Relaxed structures: WInO4

Films of WInO4 with (001) faces were cut to different thicknesses. Each has the bulk's composition, and bare surfaces. Indices refer to the conventional cell of the ordered crystal (P21/c). On the tetragonal axes of the simpler crystal in which In and W aren't told apart, (001) is of the type {101}. The in-plane lattice was held at the bulk's, and all atoms relaxed.

The (001) surface of WInO4 (P21/c), 8.0 Å film, relaxed in r2SCAN:
18
Lattice="5.7161 0 0 0 4.7561 0 0 0 20.2867" pbc="T T F"
O 4.531 0.604 6.143
O 2.803 3.327 6.689
In 0.743 2.478 7.219
W 3.617 4.707 7.452
O 2.117 0.875 8.011
O 4.858 1.304 8.602
O 3.764 3.733 9.205
O 0.717 3.22 9.453
In 1.992 0 10.143
W 4.85 2.378 10.143
O 3.267 1.536 10.834
O 0.219 1.024 11.081
O 4.841 3.452 11.684
O 1.867 3.881 12.276
W 0.367 0.049 12.835
In 3.241 2.278 13.068
O 1.181 1.43 13.598
O 5.169 4.152 14.144

The (001) surface of WInO4 (P21/c), 8.0 Å film, relaxed in PBEsol:
18
Lattice="5.7183 0 0 0 4.7672 0 0 0 20.2867" pbc="T T F"
O 4.591 0.568 6.169
O 2.776 3.353 6.665
In 0.725 2.469 7.21
W 3.618 4.705 7.462
O 2.135 0.893 8.012
O 4.86 1.3 8.611
O 3.77 3.732 9.188
O 0.715 3.231 9.454
In 1.993 0 10.143
W 4.852 2.384 10.143
O 3.27 1.536 10.833
O 0.215 1.035 11.099
O 4.843 3.467 11.676
O 1.85 3.874 12.275
W 0.367 0.062 12.825
In 3.261 2.298 13.076
O 1.209 1.414 13.622
O 5.112 4.199 14.118

The (001) surface of WInO4 (P21/c), 10.6 Å film, relaxed in r2SCAN:
24
Lattice="5.7161 0 0 0 4.7561 0 0 0 22.9466" pbc="T T F"
O 4.524 0.403 6.214
O 2.838 3.091 6.616
In 0.482 2.196 6.678
W 3.511 4.454 7.453
O 2.044 0.667 7.945
O 4.798 1.21 8.639
O 3.717 3.653 9.232
O 0.605 3.254 9.55
In 1.979 0.008 10.132
W 4.914 2.239 10.066
O 3.222 1.569 10.836
O 0.247 1.036 11.097
O 4.733 3.414 11.85
O 1.757 3.947 12.11
In 3.001 2.386 12.815
W 0.066 4.617 12.88
O 4.374 0.876 13.397
O 1.262 1.275 13.715
O 0.182 3.588 14.308
O 2.936 3.045 15.002
W 1.469 2.076 15.494
O 2.141 0.712 16.331
In 4.497 4.574 16.268
O 0.456 2.781 16.733

The (001) surface of WInO4 (P21/c), 10.6 Å film, relaxed in PBEsol:
24
Lattice="5.7183 0 0 0 4.7672 0 0 0 22.9466" pbc="T T F"
O 4.534 0.435 6.219
O 2.793 3.15 6.598
In 0.527 2.313 6.828
W 3.535 4.483 7.459
O 2.079 0.703 7.978
O 4.796 1.16 8.668
O 3.721 3.614 9.219
O 0.608 3.226 9.543
W 4.904 2.224 10.085
In 1.98 4.748 10.122
O 3.223 1.541 10.849
O 0.249 1.006 11.112
O 4.733 3.39 11.834
O 1.759 3.924 12.098
In 3.001 2.364 12.824
W 0.078 4.608 12.862
O 4.373 0.842 13.403
O 1.26 1.231 13.727
O 0.186 3.544 14.279
O 2.903 3.086 14.969
W 1.446 2.1 15.488
In 4.454 4.697 16.119
O 2.189 0.767 16.349
O 0.447 2.819 16.728
